Computed properties of W2CoNiSi8 (P2/m)

W2CoNiSi8 was built from Ru2CoNiSi8 (P2/m; itself made from NiSi2 by substitution) by replacing Ru by W.

How was it computed?
VASP relaxed the cell in PBE, with PBE PAW potentials (Si, Co, Ni, W_sv), a 450 eV cutoff, Gaussian smearing of 0.1 eV. A copy was also relaxed with the machine-learned potential PET-OMat-S.

Computing times, on virtual CPUs of a shared server
Method | k-points | One run
PBE (VASP) | 5×8×5 | 2.1 min on 4 CPUs
LAK (VASP) | 5×8×5 | 7 min on 4 CPUs
PET-OMat-S | n/a | under 1 s on 1 CPU
One run is the wall time to compute the 12-atom cell from scratch, at fixed geometry with those k-points, plus any analysis of its bands, orbitals and charges, which differs between methods.

A machine-learned potential finds that this structure, once disturbed, distorts and gains at least 47 meV per atom. The density of states is a broadened average over interpolated bands, and can be 20% or more from the value at the Fermi level itself. The properties listed below are for a state with no moment on Co or Ni.

What does the calculation predict?
Property | Method and value
Formation energy (eV/atom) | PBE gives −0.117, PET-OMat-S gives −0.118
Volume per atom (Å³) | PBE gives 14.50, PET-OMat-S gives 14.42
Bulk modulus (GPa) | PET-OMat-S gives 166
Density of states within 0.4 eV of E_F (states/eV per atom) | PBE gives 0.29

It has no band gap in PBE.

What is known of its stability?
At 0 K, PET-OMat-S finds it unstable, with imaginary vibration at the zone centre (down to 72i cm⁻¹).

Where are the atoms?
The crystal is monoclinic, P2/m (No. 10), with a = 6.417 Å, b = 3.701 Å, c = 7.632 Å, β = 106.4°. Its sites are Si 2n (0.128, 1/2, 0.872), 2n (0.602, 1/2, 0.311), 2m (0.105, 0, 0.312), 2m (0.380, 0, 0.127); Co 1e (1/2, 1/2, 0); Ni 1a (0, 0, 0); W 1f (0, 1/2, 1/2), 1g (1/2, 0, 1/2).